Relaxed structures: FeBC

In FeBC, every Fe atom was replaced by Mn, Co or Ru. Each began in the structure of FeBC, and the atoms and the lattice relaxed within its symmetry.

RuBC (P-6m2), held on the lattice of FeBC, relaxed in PBE (GPAW):
{"group": "P-6m2", "cell": {"a": 2.734, "c": 3.69}, "sites": [["B", "1f", "2/3", "1/3", 0.5], ["C", "1d", "1/3", "2/3", 0.5], ["Ru", "1a", 0, 0, 0]]}
